Relaxed structures: Ti2TaSb

In Ti2TaSb, one Ta atom in 8 was replaced by Nb or Hf. All runs used one cell of 32 atoms, in which the atoms and the lattice relaxed.

Ti2TaSb (P42/mmc), relaxed in r2SCAN+SOC:
{"group": "P4_2/mmc", "cell": {"a": 5.189, "c": 5.304}, "sites": [["Sb", "2d", 0, 0.5, 0.5], ["Ta", "2f", 0.5, 0.5, 0.25], ["Ti", "4l", 0, 0.2535, 0]]}

Ti2TaSb (P42/mmc), relaxed in HSE06:
{"group": "P4_2/mmc", "cell": {"a": 5.184, "c": 5.281}, "sites": [["Sb", "2d", 0, 0.5, 0.5], ["Ta", "2f", 0.5, 0.5, 0.25], ["Ti", "4l", 0, 0.2522, 0]]}

Ti2TaSb (P42/mmc), relaxed in HSE03:
{"group": "P4_2/mmc", "cell": {"a": 5.188, "c": 5.283}, "sites": [["Sb", "2d", 0, 0.5, 0.5], ["Ta", "2f", 0.5, 0.5, 0.25], ["Ti", "4l", 0, 0.2521, 0]]}

Nb substituting for Ta in Ti2TaSb (P42/mmc), 1 in 8, relaxed in r2SCAN:
{"group": "I-4m2", "cell": {"a": 10.409, "c": 10.552}, "sites": [["Nb", "2a", 0, 0, 0], ["Sb", "8i", 0, 0.2497, 0.625], ["Sb", "8i", 0, 0.2504, 0.1248], ["Ta", "2b", 0, 0, 0.5], ["Ta", "2c", 0, 0.5, 0.25], ["Ta", "2d", 0, 0.5, 0.75], ["Ta", "4e", 0, 0, 0.2485], ["Ta", "4f", 0, 0.5, 0.5001], ["Ti", "16j", 0.1238, 0.2498, 0.3751], ["Ti", "16j", 0.1244, 0.2506, 0.8746]]}

Nb substituting for Ta in Ti2TaSb (P42/mmc), 1 in 8, relaxed in PBEsol:
{"group": "I-4m2", "cell": {"a": 10.316, "c": 10.48}, "sites": [["Nb", "2a", 0, 0, 0], ["Sb", "8i", 0, 0.2497, 0.625], ["Sb", "8i", 0, 0.2502, 0.1246], ["Ta", "2b", 0, 0, 0.5], ["Ta", "2c", 0, 0.5, 0.25], ["Ta", "2d", 0, 0.5, 0.75], ["Ta", "4e", 0, 0, 0.2486], ["Ta", "4f", 0, 0.5, 0.5001], ["Ti", "16j", 0.1236, 0.2499, 0.375], ["Ti", "16j", 0.1241, 0.2506, 0.8746]]}

Nb substituting for Ta in Ti2TaSb (P42/mmc), 1 in 8, relaxed in r2SCAN+SOC:
{"group": "I-4m2", "cell": {"a": 10.389, "c": 10.587}, "sites": [["Nb", "2a", 0, 0, 0], ["Sb", "8i", 0, 0.2497, 0.6251], ["Sb", "8i", 0, 0.2504, 0.1248], ["Ta", "2b", 0, 0, 0.5], ["Ta", "2c", 0, 0.5, 0.25], ["Ta", "2d", 0, 0.5, 0.75], ["Ta", "4e", 0, 0, 0.2485], ["Ta", "4f", 0, 0.5, 0.5002], ["Ti", "16j", 0.1233, 0.2498, 0.3752], ["Ti", "16j", 0.1239, 0.2507, 0.8746]]}

Nb substituting for Ta in Ti2TaSb (P42/mmc), 1 in 8, relaxed in HSE06:
{"group": "I-4m2", "cell": {"a": 10.382, "c": 10.528}, "sites": [["Nb", "2a", 0, 0, 0], ["Sb", "8i", 0, 0.2496, 0.6252], ["Sb", "8i", 0, 0.2505, 0.1247], ["Ta", "2b", 0, 0, 0.5], ["Ta", "2c", 0, 0.5, 0.25], ["Ta", "2d", 0, 0.5, 0.75], ["Ta", "4e", 0, 0, 0.2475], ["Ta", "4f", 0, 0.5, 0.5001], ["Ti", "16j", 0.1239, 0.2498, 0.3749], ["Ti", "16j", 0.1249, 0.2506, 0.875]]}

Nb substituting for Ta in Ti2TaSb (P42/mmc), 1 in 8, relaxed in HSE03:
{"group": "I-4m2", "cell": {"a": 10.389, "c": 10.537}, "sites": [["Nb", "2a", 0, 0, 0], ["Sb", "8i", 0, 0.2497, 0.6252], ["Sb", "8i", 0, 0.2504, 0.1247], ["Ta", "2b", 0, 0, 0.5], ["Ta", "2c", 0, 0.5, 0.25], ["Ta", "2d", 0, 0.5, 0.75], ["Ta", "4e", 0, 0, 0.2478], ["Ta", "4f", 0, 0.5, 0.5001], ["Ti", "16j", 0.1239, 0.2498, 0.375], ["Ti", "16j", 0.1247, 0.2506, 0.8749]]}

Hf substituting for Ta in Ti2TaSb (P42/mmc), 1 in 8, relaxed in r2SCAN:
{"group": "I-4m2", "cell": {"a": 10.428, "c": 10.596}, "sites": [["Hf", "2a", 0, 0, 0], ["Sb", "8i", 0, 0.2505, 0.6242], ["Sb", "8i", 0, 0.2516, 0.1254], ["Ta", "2b", 0, 0, 0.5], ["Ta", "2c", 0, 0.5, 0.25], ["Ta", "2d", 0, 0.5, 0.75], ["Ta", "4e", 0, 0, 0.2539], ["Ta", "4f", 0, 0.5, 0.5005], ["Ti", "16j", 0.1238, 0.2493, 0.3758], ["Ti", "16j", 0.1241, 0.2526, 0.872]]}

Hf substituting for Ta in Ti2TaSb (P42/mmc), 1 in 8, relaxed in PBEsol:
{"group": "I-4m2", "cell": {"a": 10.335, "c": 10.524}, "sites": [["Hf", "2a", 0, 0, 0], ["Sb", "8i", 0, 0.2505, 0.6244], ["Sb", "8i", 0, 0.2515, 0.1256], ["Ta", "2b", 0, 0, 0.5], ["Ta", "2c", 0, 0.5, 0.25], ["Ta", "2d", 0, 0.5, 0.75], ["Ta", "4e", 0, 0, 0.2534], ["Ta", "4f", 0, 0.5, 0.5004], ["Ti", "16j", 0.1235, 0.2495, 0.3757], ["Ti", "16j", 0.1239, 0.2522, 0.8726]]}

Hf substituting for Ta in Ti2TaSb (P42/mmc), 1 in 8, relaxed in r2SCAN+SOC:
{"group": "I-4m2", "cell": {"a": 10.408, "c": 10.629}, "sites": [["Hf", "2a", 0, 0, 0], ["Sb", "8i", 0, 0.2505, 0.6242], ["Sb", "8i", 0, 0.2515, 0.1254], ["Ta", "2b", 0, 0, 0.5], ["Ta", "2c", 0, 0.5, 0.25], ["Ta", "2d", 0, 0.5, 0.75], ["Ta", "4e", 0, 0, 0.2538], ["Ta", "4f", 0, 0.5, 0.5004], ["Ti", "16j", 0.1233, 0.2493, 0.3758], ["Ti", "16j", 0.1237, 0.2525, 0.8719]]}

Hf substituting for Ta in Ti2TaSb (P42/mmc), 1 in 8, relaxed in HSE06:
{"group": "I-4m2", "cell": {"a": 10.396, "c": 10.593}, "sites": [["Hf", "2a", 0, 0, 0], ["Sb", "8i", 0, 0.2505, 0.6238], ["Sb", "8i", 0, 0.2521, 0.1254], ["Ta", "2b", 0, 0, 0.5], ["Ta", "2c", 0, 0.5, 0.25], ["Ta", "2d", 0, 0.5, 0.75], ["Ta", "4e", 0, 0, 0.2543], ["Ta", "4f", 0, 0.5, 0.5007], ["Ti", "16j", 0.1239, 0.2488, 0.3772], ["Ti", "16j", 0.1243, 0.2535, 0.8693]]}

Hf substituting for Ta in Ti2TaSb (P42/mmc), 1 in 8, relaxed in HSE03:
{"group": "I-4m2", "cell": {"a": 10.407, "c": 10.595}, "sites": [["Hf", "2a", 0, 0, 0], ["Sb", "8i", 0, 0.2506, 0.624], ["Sb", "8i", 0, 0.2519, 0.1254], ["Ta", "2b", 0, 0, 0.5], ["Ta", "2c", 0, 0.5, 0.25], ["Ta", "2d", 0, 0.5, 0.75], ["Ta", "4e", 0, 0, 0.2541], ["Ta", "4f", 0, 0.5, 0.5006], ["Ti", "16j", 0.124, 0.249, 0.3766], ["Ti", "16j", 0.1242, 0.2531, 0.8705]]}
